Relaxed structures: NbCo3Ge2

In NbCo3Ge2, every Ge atom was replaced by Si, Ti or Ni. Each began in the structure of NbCo3Ge2, and the atoms and the lattice relaxed within its symmetry.

NbCo3Si2 (P4/mmm), held on the lattice of NbCo3Ge2, spin-polarized, relaxed in PBEsol (VASP):
{"group": "P4/mmm", "cell": {"a": 2.822, "c": 9.288}, "sites": [["Co", "1d", 0.5, 0.5, 0.5], ["Co", "2h", 0.5, 0.5, 0.2117], ["Nb", "1a", 0, 0, 0], ["Si", "2g", 0, 0, 0.3447]]}
